Relaxed structures: PbBr2

In PbBr2, every Br atom was replaced by F, Cl or I. Each began in the structure of PbBr2, and the atoms and the lattice relaxed within its symmetry.

PbBr2 (Cmce), relaxed in rev-vdW-DF2 (Quantum ESPRESSO):
{"group": "Cmce", "cell": {"a": 4.448, "b": 7.521, "c": 12.99}, "sites": [["Br", "8f", 0, 0.1635, 0.8695], ["Pb", "4b", 0, 0, 0.5]]}

PbBr2 (Cmce), relaxed in optB86b-vdW (VASP):
{"group": "Cmce", "cell": {"a": 4.44, "b": 7.46, "c": 12.91}, "sites": [["Br", "8f", 0, 0.1625, 0.3683], ["Pb", "4a", 0, 0, 0]]}

PbCl2 (Cmce), unstable to distortion according to a learned potential, relaxed in rev-vdW-DF2 (Quantum ESPRESSO) (doubtful):
{"group": "Cmce", "cell": {"a": 4.407, "b": 7.389, "c": 11.674}, "sites": [["Cl", "8f", 0, 0.1625, 0.3719], ["Pb", "4a", 0, 0, 0]]}

PbI2 (Cmce), relaxed in rev-vdW-DF2 (Quantum ESPRESSO):
{"group": "Cmce", "cell": {"a": 4.601, "b": 7.793, "c": 14.445}, "sites": [["I", "8f", 0, 0.1636, 0.8683], ["Pb", "4b", 0, 0, 0.5]]}

PbI2 (Cmce), relaxed in optB86b-vdW (VASP):
{"group": "Cmce", "cell": {"a": 4.593, "b": 7.755, "c": 14.42}, "sites": [["I", "8f", 0, 0.1631, 0.8677], ["Pb", "4b", 0, 0, 0.5]]}

PbCl2 (Cmce), held on the lattice of PbBr2, relaxed in rev-vdW-DF2 (Quantum ESPRESSO):
{"group": "Cmce", "cell": {"a": 4.448, "b": 7.522, "c": 13.001}, "sites": [["Cl", "8f", 0, 0.164, 0.3859], ["Pb", "4a", 0, 0, 0]]}
